Monoclinic Ta8Nb2Pt from first principles

This crystal was derived from Ta8Nb2Pd (C2/m) by replacing Pd by Pt.

How was it computed?
VASP relaxed the cell in r2SCAN, with PBE PAW potentials (Nb_sv, Ta_pv, Pt), a 450 eV cutoff, Gaussian smearing of 0.1 eV. A copy was also relaxed with PBEsol (VASP) and the machine-learned potential PET-OMat-S.

Computing times, on virtual CPUs of a shared AMD EPYC server
Method | k-points | One run
r2SCAN (VASP) | 10×5×10 | 6.9 min on 16 CPUs
PBEsol (VASP) | 10×5×10 | 2.6 min on 16 CPUs
LAK (VASP) | 10×5×10 | 9.1 min on 8 CPUs
PET-OMat-S | n/a | under 1 s on 1 CPU
One run is the wall time to compute the 11-atom cell from scratch, at fixed geometry with those k-points, plus any analysis of its bands, orbitals and charges, which differs between methods.

The density of states is a broadened average over interpolated bands, and can be 20% or more from the value at the Fermi level itself.

Where are the atoms?
{"space_group": "C2/m (No. 12)", "abc_angstrom": [16.61, 3.329, 7.303], "angles": [90, 105.19, 90], "sites": [["Nb", "4i", 0.2728, 0, 0.3644], ["Pt", "2a", 0, 0, 0], ["Ta", "4i", 0.0905, 0, 0.4557], ["Ta", "4i", 0.8173, 0, 0.0918], ["Ta", "4i", 0.6361, 0, 0.1797], ["Ta", "4i", 0.4555, 0, 0.2725]]}

What does the calculation predict?
Method | Formation energy (eV/atom) | Volume per atom (Å³) | Bulk modulus (GPa) | Density of states within 0.4 eV of E_F (states/eV per atom)
r2SCAN | −0.168 | 17.71 | n/a | 0.88
PBEsol | −0.158 | 17.32 | n/a | 0.91
PET-OMat-S | −0.147 | 17.96 | 192 | n/a

It has no band gap in r2SCAN, and the states at the Fermi level are mainly Ta d.

What is known of its stability?
At 0 K, PET-OMat-S finds it unstable, with imaginary vibration in a supercell of 44 atoms (down to 42i cm⁻¹).